Relaxed structures: CsRbOs4O12

Biaxial strain was applied to CsRbOs4O12 in the (001) plane. Positive strain is tensile. The atoms and the rest of the lattice relaxed, so that the only stress is the imposed one.

CsRbOs4O12 (I-4m2), -1% biaxial strain in the (001) plane, relaxed in PBEsol (doubtful: the cells may differ in a second way, such as a distortion that only some of them made, so their differences needn't come from the stated change):
{"group": "I-4m2", "cell": {"a": 7.086, "c": 10.188}, "sites": [["Cs", "2c", 0, 0.5, 0.25], ["O", "4e", 0, 0, 0.1763], ["O", "4f", 0, 0.5, 0.5498], ["O", "8g", 0.1983, 0.1983, 0], ["O", "8h", 0.1852, 0.3148, 0.75], ["Os", "8i", 0, 0.252, 0.877], ["Rb", "2b", 0, 0, 0.5]]}

CsRbOs4O12 (I-4m2), -2% biaxial strain in the (001) plane, relaxed in PBEsol (doubtful: the cells may differ in a second way, such as a distortion that only some of them made, so their differences needn't come from the stated change):
{"group": "I-4m2", "cell": {"a": 7.014, "c": 10.266}, "sites": [["Cs", "2c", 0, 0.5, 0.25], ["O", "4e", 0, 0, 0.1759], ["O", "4f", 0, 0.5, 0.5475], ["O", "8g", 0.1996, 0.1996, 0], ["O", "8h", 0.1856, 0.3144, 0.75], ["Os", "8i", 0, 0.2526, 0.8772], ["Rb", "2b", 0, 0, 0.5]]}

CsRbOs4O12 (I-4m2), -3% biaxial strain in the (001) plane, relaxed in PBEsol (doubtful: the cells may differ in a second way, such as a distortion that only some of them made, so their differences needn't come from the stated change):
{"group": "I-4m2", "cell": {"a": 6.942, "c": 10.346}, "sites": [["Cs", "2c", 0, 0.5, 0.25], ["O", "4e", 0, 0, 0.1757], ["O", "4f", 0, 0.5, 0.5446], ["O", "8g", 0.2007, 0.2007, 0], ["O", "8h", 0.186, 0.314, 0.75], ["Os", "8i", 0, 0.2535, 0.8775], ["Rb", "2b", 0, 0, 0.5]]}

CsRbOs4O12 (I-4m2), -3% biaxial strain in the (001) plane, other dimensions held, relaxed in PBEsol:
{"group": "I-4m2", "cell": {"a": 6.942, "c": 10.119}, "sites": [["Cs", "2c", 0, 0.5, 0.25], ["O", "4e", 0, 0, 0.2088], ["O", "4f", 0, 0.5, 0.5718], ["O", "8g", 0.1876, 0.1876, 0], ["O", "8h", 0.2003, 0.2997, 0.75], ["Os", "8i", 0, 0.2468, 0.8723], ["Rb", "2b", 0, 0, 0.5]]}
